Trigonal RbLiRuF6 from first principles

The starting structure is a calculated one from the Alexandria database (agm005070819).

The geometry is from r2SCAN (our DFT code, 500 eV cutoff) under symmetry constraints. Single-point runs followed with the hybrid HSE06 (Quantum ESPRESSO). Values from PBEsol (our DFT code) follow a separate relaxation.

Computing times, on virtual CPUs of a shared AMD EPYC server
Method | k-points | One run
r2SCAN (our DFT code) | 6×6×4 | 45 s on 1 CPU
r2SCAN (VASP) | 6×6×4 | not given
PBEsol (our DFT code) | 6×6×4 | 38 s on 1 CPU
r2SCAN+rVV10 (our DFT code) | 6×6×4 | 71 s on 2 CPUs
HSEsol (VASP) | 3×3×2 | not given
HSE06 (Quantum ESPRESSO) | 3×3×2 | not given
One run is the wall time to compute the 9-atom cell from scratch, at fixed geometry with those k-points, plus any analysis of its bands, orbitals and charges, which differs between methods.

Bulk RbLiRuF6 was computed with parallel spins. At its relaxed geometry under PBEsol, the lower of two antiparallel starts ends within 15 meV per magnetic atom, so the true order is left open.

The crystal is trigonal (P312). Its primitive cell in JSON:
{"lattice_angstrom": [[5.2662, 0.0, 0.0], [-2.6331, 4.5607, 0.0], [0.0, 0.0, 6.1253]], "species": ["Li", "F", "F", "F", "F", "F", "F", "Rb", "Ru"], "fractional": [[0.3333, 0.6667, 0.5], [0.3762, 0.0147, 0.6737], [0.9853, 0.3615, 0.6737], [0.6385, 0.6238, 0.6737], [0.9853, 0.6238, 0.3263], [0.6385, 0.0147, 0.3263], [0.3762, 0.3615, 0.3263], [0.0, 0.0, 0.0], [0.6667, 0.3333, 0.5]]}

Property | r2SCAN | HSE06 | PBEsol
Band gap (eV) | 0.71 | 2.48 | 0.05
Formation energy (eV/atom) | −2.562 | n/a | −2.310
Spin moment per atom (μB) | 0.22 | 0.22 | 0.22
Volume per atom (Å³) | 16.35 | n/a | 16.38

In r2SCAN the valence edge is mainly Ru d and F p; the conduction edge is mainly Ru d. PBEsol+DMFT in the program w2dynamics has no result, as its self-consistent loop didn't settle.

At 0 K, PBEsol finds a vibration that is very soft or unstable.